Monoclinic TaPt2S2Se4 from first principles

The starting structure is that of PtSe2 (P-3m1), with 1/3 of the Pt replaced by Ta and 1/3 of the Se replaced by S in one ordered arrangement.

r2SCAN+D3(BJ): meta-GGA DFT (our DFT code), gave the structure
HSE06+D3(BJ): hybrid DFT (our DFT code), at the r2SCAN+D3(BJ) geometry
rVV10: plane-wave DFT (our DFT code), relaxed for itself
HISS: hybrid DFT (our DFT code), at the r2SCAN+D3(BJ) geometry

Computing times, on virtual CPUs of a shared AMD EPYC server
Method | k-points | One run
r2SCAN+D3(BJ) (our DFT code) | 9×9×4 | 3.7 min on 1 CPU
r2SCAN+D3(BJ) (GPAW) | 9×9×4 | not given
rVV10 (our DFT code) | 9×9×4 | 2.1 min on 1 CPU
v2-sregTM (VASP) | 9×9×4 | not given
r2SCAN+rVV10 (VASP) | 9×9×4 | not given
HSE06+D3(BJ) (our DFT code) | 9×9×4 | 2.4 min on 12 CPUs
HISS (our DFT code) | 9×9×4 | 2.7 min on 12 CPUs
One run is the wall time to compute the 9-atom cell from scratch, at fixed geometry with those k-points, plus any analysis of its bands, orbitals and charges, which differs between methods.

The formation energy's elemental references include the S8 molecule. HSE06+D3(BJ) tends to make a metal's bands too wide and its moments too large, so a GGA is often nearer to measurement. HISS tends to make a metal's bands too wide and its moments too large, so a GGA is often nearer to measurement. HISS is a doubly range-separated hybrid on PBE, with exact exchange only at middle range. The density of states is a broadened average over interpolated bands, and can be 20% or more from the value at the Fermi level itself.

The crystal is monoclinic (Cm). Its primitive cell in fractional coordinates:
a, b, c = 6.718, 6.718, 8.313 Å; α, β, γ = 104.54°, 104.54°, 30.92°
S 0.0373 0.0373 0.2848
S 0.3537 0.3537 0.9934
Se 0.3031 0.3031 0.3806
Se 0.9871 0.9871 0.6762
Se 0.6995 0.6995 0.6459
Se 0.6323 0.6323 0.0214
Ta 0.9772 0.9772 0.9692
Pt 0.665 0.665 0.3313
Pt 0.3448 0.3448 0.6972

Formation energy (eV/atom): r2SCAN+D3(BJ) gives −0.612, rVV10 gives −0.518
Volume per atom (Å³): r2SCAN+D3(BJ) gives 20.68, rVV10 gives 21.45
Density of states at E_F (states/eV per atom): r2SCAN+D3(BJ) gives 0.43, HSE06+D3(BJ) gives 0.36, rVV10 gives 0.44, HISS gives 0.34

It has no band gap in r2SCAN+D3(BJ), and the states at the Fermi level are mainly Se p and Pt d. It has none in HSE06+D3(BJ) or HISS either.